Relaxed structures: Si3N4

In Si3N4, one Si atom in 12 was replaced by Al, Ga or In. All runs used one cell of 28 atoms, in which the atoms and the lattice relaxed.

Al substituting for Si in Si3N4 (I-43d), 1 in 12, spin-polarized, relaxed in PBE (VASP):
{"group": "P-4", "cell": {"a": 6.51, "c": 6.545}, "sites": [["Al", "1c", 0.5, 0.5, 0], ["N", "4h", 0.034, 0.2797, 0.0928], ["N", "4h", 0.0346, 0.215, 0.6544], ["N", "4h", 0.2189, 0.5312, 0.4028], ["N", "4h", 0.2675, 0.5316, 0.8355], ["Si", "1b", 0, 0, 0.5], ["Si", "2g", 0, 0.5, 0.2464], ["Si", "4h", 0.1201, 0.7482, 0.8716], ["Si", "4h", 0.2481, 0.3763, 0.6231]]}

In substituting for Si in Si3N4 (I-43d), 1 in 12, relaxed in PBE (VASP):
{"group": "P-4", "cell": {"a": 6.555, "c": 6.662}, "sites": [["In", "1c", 0.5, 0.5, 0], ["N", "4h", 0.0395, 0.2783, 0.0902], ["N", "4h", 0.04, 0.2091, 0.6516], ["N", "4h", 0.2197, 0.5306, 0.3969], ["N", "4h", 0.2436, 0.5336, 0.8183], ["Si", "1b", 0, 0, 0.5], ["Si", "2g", 0, 0.5, 0.2413], ["Si", "4h", 0.1083, 0.7503, 0.8668], ["Si", "4h", 0.2447, 0.3745, 0.6145]]}
